Relaxed structures: TiRuO3

In TiRuO3, every Ru atom was replaced by V, Fe or Ir. Each began in the structure of TiRuO3, and the atoms and the lattice relaxed within its symmetry.

TiRuO3 (R3c), unstable to distortion according to a learned potential, relaxed in LDA (VASP):
{"group": "R3c", "cell": {"a": 4.73, "c": 15.121}, "sites": [["O", "18b", 0.0092, 0.3345, 0.6157], ["Ru", "6a", 0, 0, 0.2039], ["Ti", "6a", 0, 0, 0.026]]}

TiFeO3 (R3c), spin-polarized, not the ground state, relaxed in LDA (VASP):
{"group": "R3c", "cell": {"a": 4.981, "c": 13.686}, "sites": [["Fe", "6a", 0, 0, 0.2183], ["O", "18b", 0.0142, 0.3661, 0.2814], ["Ti", "6a", 0, 0, 0.0145]]}

TiIrO3 (R3c), unstable to distortion according to a learned potential, relaxed in LDA (VASP):
{"group": "R3c", "cell": {"a": 4.822, "c": 15.326}, "sites": [["Ir", "6a", 0, 0, 0.2937], ["O", "18b", 0.0181, 0.3347, 0.0511], ["Ti", "6a", 0, 0, 0.4761]]}
